Relaxed structures: SrAuBi

Films of SrAuBi with (11-20) faces were cut to different thicknesses. Each has the bulk's composition, and bare surfaces. The in-plane lattice was held at the bulk's, and all atoms relaxed.

SrAuBi (P-6m2), relaxed in r2SCAN+D3(BJ)-ATM:
{"group": "P-6m2", "cell": {"a": 4.791, "c": 4.547}, "sites": [["Au", "1d", "1/3", "2/3", 0.5], ["Bi", "1f", "2/3", "1/3", 0.5], ["Sr", "1a", 0, 0, 0]]}

The (11-20) surface of SrAuBi (P-6m2), 7.2 Å film, relaxed in r2SCAN:
9
Lattice="4.5956 0 0 0 8.3282 0 0 0 17.7675" pbc="T T F"
Bi 2.298 6.771 6.195
Sr 0 4.345 6.767
Au 2.298 1.084 6.89
Bi 2.298 3.012 8.884
Au 2.298 5.967 8.884
Sr 0 8.263 8.884
Au 2.298 1.084 10.877
Sr 0 4.345 11
Bi 2.298 6.771 11.572

The (11-20) surface of SrAuBi (P-6m2), 7.2 Å film, relaxed in PBEsol:
9
Lattice="4.5243 0 0 0 8.2576 0 0 0 17.7675" pbc="T T F"
Bi 2.262 6.72 6.208
Sr 0 4.297 6.784
Au 2.262 1.089 6.894
Bi 2.262 2.989 8.884
Au 2.262 5.899 8.884
Sr 0 8.19 8.884
Au 2.262 1.089 10.873
Sr 0 4.297 10.984
Bi 2.262 6.72 11.559

The (11-20) surface of SrAuBi (P-6m2), 7.2 Å film, relaxed in r2SCAN+D3(BJ)-ATM:
9
Lattice="4.5475 0 0 0 8.2987 0 0 0 17.7675" pbc="T T F"
Bi 2.274 6.751 6.198
Sr 0 4.31 6.755
Au 2.274 1.096 6.877
Bi 2.274 3.003 8.884
Au 2.274 5.941 8.884
Sr 0 8.236 8.884
Au 2.274 1.096 10.891
Sr 0 4.31 11.013
Bi 2.274 6.751 11.569

The (11-20) surface of SrAuBi (P-6m2), 9.5 Å film, relaxed in r2SCAN:
12
Lattice="4.5956 0 0 0 8.3282 0 0 0 20.1513" pbc="T T F"
Bi 2.298 6.772 6.157
Sr 0 4.33 6.819
Au 2.298 1.061 6.859
Au 2.298 5.789 8.778
Sr 0 8.287 8.794
Bi 2.298 2.91 8.894
Bi 2.298 7.074 11.257
Au 2.298 1.624 11.373
Sr 0 4.123 11.358
Sr 0 0.165 13.332
Au 2.298 5.225 13.292
Bi 2.298 2.608 13.994

The (11-20) surface of SrAuBi (P-6m2), 9.5 Å film, relaxed in PBEsol:
12
Lattice="4.5243 0 0 0 8.2576 0 0 0 20.1513" pbc="T T F"
Bi 2.262 6.736 6.157
Au 2.262 1.078 6.874
Sr 0 4.262 6.86
Au 2.262 5.721 8.766
Sr 0 8.226 8.816
Bi 2.262 2.879 8.93
Bi 2.262 7.008 11.221
Sr 0 4.097 11.335
Au 2.262 1.592 11.386
Sr 0 0.133 13.291
Au 2.262 5.207 13.277
Bi 2.262 2.607 13.995

The (11-20) surface of SrAuBi (P-6m2), 9.5 Å film, relaxed in r2SCAN+D3(BJ)-ATM:
12
Lattice="4.5475 0 0 0 8.2987 0 0 0 20.1513" pbc="T T F"
Bi 2.274 6.757 6.16
Au 2.274 1.082 6.841
Sr 0 4.282 6.806
Au 2.274 5.759 8.776
Sr 0 8.268 8.803
Bi 2.274 2.898 8.904
Bi 2.274 7.047 11.247
Sr 0 4.118 11.348
Au 2.274 1.61 11.375
Sr 0 0.132 13.345
Au 2.274 5.231 13.31
Bi 2.274 2.608 13.991

The (11-20) surface of SrAuBi (P-6m2), 11.9 Å film, relaxed in r2SCAN:
15
Lattice="4.5956 0 0 0 8.3282 0 0 0 22.535" pbc="T T F"
Bi 2.298 6.794 6.093
Sr 0 4.284 6.796
Au 2.298 1.081 6.855
Au 2.298 5.814 8.69
Sr 0 8.3 8.847
Bi 2.298 2.911 8.923
Au 2.298 1.338 11.268
Sr 0 4.205 11.268
Bi 2.298 6.882 11.268
Bi 2.298 2.911 13.612
Sr 0 8.3 13.688
Au 2.298 5.814 13.846
Au 2.298 1.081 15.68
Sr 0 4.284 15.739
Bi 2.298 6.794 16.442

The (11-20) surface of SrAuBi (P-6m2), 11.9 Å film, relaxed in PBEsol:
15
Lattice="4.5243 0 0 0 8.2576 0 0 0 22.535" pbc="T T F"
Bi 2.262 6.748 6.121
Sr 0 4.228 6.843
Au 2.262 1.085 6.89
Au 2.262 5.755 8.707
Sr 0 8.231 8.882
Bi 2.262 2.889 8.954
Au 2.262 1.321 11.268
Sr 0 4.179 11.268
Bi 2.262 6.818 11.268
Bi 2.262 2.889 13.581
Sr 0 8.231 13.653
Au 2.262 5.755 13.828
Au 2.262 1.085 15.645
Sr 0 4.228 15.692
Bi 2.262 6.748 16.414

The (11-20) surface of SrAuBi (P-6m2), 11.9 Å film, relaxed in r2SCAN+D3(BJ)-ATM:
15
Lattice="4.5475 0 0 0 8.2987 0 0 0 22.535" pbc="T T F"
Bi 2.274 6.775 6.103
Sr 0 4.242 6.793
Au 2.274 1.094 6.852
Au 2.274 5.789 8.696
Bi 2.274 2.901 8.934
Sr 0 8.274 8.863
Au 2.274 1.333 11.268
Sr 0 4.198 11.268
Bi 2.274 6.858 11.268
Bi 2.274 2.901 13.601
Sr 0 8.274 13.672
Au 2.274 5.789 13.839
Au 2.274 1.094 15.683
Sr 0 4.242 15.742
Bi 2.274 6.775 16.432

The (11-20) surface of SrAuBi (P-6m2), 14.3 Å film, relaxed in r2SCAN:
18
Lattice="4.5956 0 0 0 8.3282 0 0 0 24.9188" pbc="T T F"
Bi 2.298 6.802 6.097
Sr 0 4.309 6.795
Au 2.298 1.087 6.851
Au 2.298 5.833 8.71
Sr 0 8.297 8.834
Bi 2.298 2.937 8.897
Au 2.298 1.328 11.177
Sr 0 4.168 11.328
Bi 2.298 6.879 11.293
Sr 0 0.004 13.591
Bi 2.298 2.715 13.626
Au 2.298 5.492 13.742
Bi 2.298 7.101 16.022
Sr 0 4.133 16.085
Au 2.298 1.669 16.209
Sr 0 0.145 18.124
Au 2.298 5.251 18.068
Bi 2.298 2.638 18.822

The (11-20) surface of SrAuBi (P-6m2), 14.3 Å film, relaxed in PBEsol:
18
Lattice="4.5243 0 0 0 8.2576 0 0 0 24.9188" pbc="T T F"
Bi 2.262 6.762 6.127
Au 2.262 1.096 6.899
Sr 0 4.253 6.852
Au 2.262 5.771 8.722
Bi 2.262 2.914 8.948
Sr 0 8.232 8.883
Au 2.262 1.318 11.212
Sr 0 4.126 11.349
Bi 2.262 6.816 11.282
Bi 2.262 2.687 13.637
Sr 0 8.255 13.57
Au 2.262 5.447 13.706
Sr 0 4.103 16.036
Bi 2.262 7.043 15.971
Au 2.262 1.642 16.196
Au 2.262 5.225 18.02
Sr 0 0.124 18.067
Bi 2.262 2.633 18.792

The (11-20) surface of SrAuBi (P-6m2), 14.3 Å film, relaxed in r2SCAN+D3(BJ)-ATM:
18
Lattice="4.5475 0 0 0 8.2987 0 0 0 24.9188" pbc="T T F"
Bi 2.274 6.784 6.109
Sr 0 4.268 6.794
Au 2.274 1.1 6.853
Au 2.274 5.807 8.718
Bi 2.274 2.927 8.914
Sr 0 8.27 8.855
Au 2.274 1.326 11.189
Sr 0 4.156 11.331
Bi 2.274 6.857 11.292
Sr 0 0.006 13.588
Bi 2.274 2.707 13.627
Au 2.274 5.475 13.73
Bi 2.274 7.076 16.005
Sr 0 4.121 16.064
Au 2.274 1.658 16.2
Sr 0 0.118 18.125
Au 2.274 5.249 18.066
Bi 2.274 2.634 18.81
